PbMoCSn (Pmm2)

This crystal was modelled from GeSiCSn (Pmm2; itself made from SiC by substitution) by replacing Si by Mo, then replacing Ge by Pb.

Structure relaxed by PBEsol in the program GPAW. Relaxed separately: the machine-learned potential PET-OMAD-S.

Computing times, on virtual CPUs of a shared server
Method | k-points | One run
PBEsol (GPAW) | 12×11×7 | 2.2 min on 4 CPUs
r2SCAN (VASP) | 12×11×7 | not given
PET-OMAD-S | n/a | under 1 s on 1 CPU
One run is the wall time to compute the 4-atom cell from scratch, at fixed geometry with those k-points, plus any analysis of its bands, orbitals and charges, which differs between methods.

The cell's proportions changed by 68% as it relaxed. A machine-learned potential finds that this structure, once disturbed, distorts and gains at least 153 meV per atom. The density of states is a broadened average over interpolated bands, and can be 20% or more from the value at the Fermi level itself. The formation energy's elemental references include diamond-cubic C. The Fermi velocity is from interpolated bands, which at times puts it 10 to 20% too low.

The crystal is orthorhombic (Pmm2). Its primitive cell in extended XYZ format, in Å:
4
Lattice="3.108 0 0 0 3.0805 0 0 0 8.7362" pbc="T T T"
C 1.554 1.54 4.058
Mo 1.554 0 2.89
Pb 0 0 0.366
Sn 0 1.54 5.79

Property | Method and value
Formation energy (eV/atom) | PBEsol gives 0.763, PET-OMAD-S gives 0.763
Volume per atom (Å³) | PBEsol gives 20.91, PET-OMAD-S gives 21.63
Density of states at E_F (states/eV per atom) | PBEsol gives 0.59
Mean Fermi velocity (10⁵ m/s) | PBEsol gives 3.8

It has no band gap in PBEsol, and the states at the Fermi level are mainly Mo d.

At 0 K, PET-OMAD-S finds a vibration that is very soft or unstable. In PBEsol it is unstable against its elements.